Orthorhombic BaMg2SeS2 from first principles

This crystal was modelled from BaMg2S3 (Immm) by replacing 33.3% of the S by Se in an ordered pattern.

How was it computed?
r2SCAN: meta-GGA DFT (our DFT code), gave the structure
HSE06: hybrid DFT (our DFT code), at the r2SCAN geometry
PBEsol: plane-wave DFT (our DFT code), relaxed for itself

Computing times, on virtual CPUs of a shared AMD EPYC server
Method | k-points | One run
r2SCAN (our DFT code) | 7×7×7 | 82 s on 1 CPU
PBEsol (our DFT code) | 7×7×7 | 46 s on 1 CPU
GLLB-SC (GPAW) | 7×7×7 | not given
TASK (GPAW) | 7×7×7 | not given
HSE06 (our DFT code) | 4×4×4 | 63 s on 1 CPU
HISS (our DFT code) | 4×4×4 | 52 s on 1 CPU
One run is the wall time to compute the 6-atom cell from scratch, at fixed geometry with those k-points, plus any analysis of its bands, orbitals and charges, which differs between methods.

The formation energy's elemental references include the S8 molecule.

Where are the atoms?
The crystal is orthorhombic (Immm). Its primitive cell in extended XYZ format, in Å:
6
Lattice="0 0.0002 4.1355 0 -5.275 0.0002 6.652 -2.6374 2.0678" pbc="T T T"
Mg 4.049 -5.275 4.136
Mg 2.603 -2.637 2.068
Se 0 -2.637 2.068
S 2.65 -5.275 2.068
S 4.002 -2.637 4.136
Ba 0 0 0

Ba has 4 S at 3.36 and 4 Se at 3.35 Å; Mg has 4 S at 2.50 to 2.64 and 1 Se at 2.60 Å.

What is known of its stability?
At 0 K, r2SCAN finds no imaginary vibration at the zone centre.

What does the calculation predict?
Property | r2SCAN | HSE06 | PBEsol
Band gap (eV) | 2.26 | 2.74 | 1.66
Formation energy (eV/atom) | −1.873 | n/a | −1.635
Volume per atom (Å³) | 24.19 | n/a | 23.54
Mean static permittivity | 14.4 | n/a | 14.9
Bulk modulus (GPa) | n/a | n/a | 54
Harmonic-mean electron mass (m_e) | 0.432 | n/a | 0.399

In r2SCAN the valence edge is mainly Se p and S p; the conduction edge is mainly Ba d. GLLB-SC in the program GPAW disagrees on the band gap, giving 3.83 eV.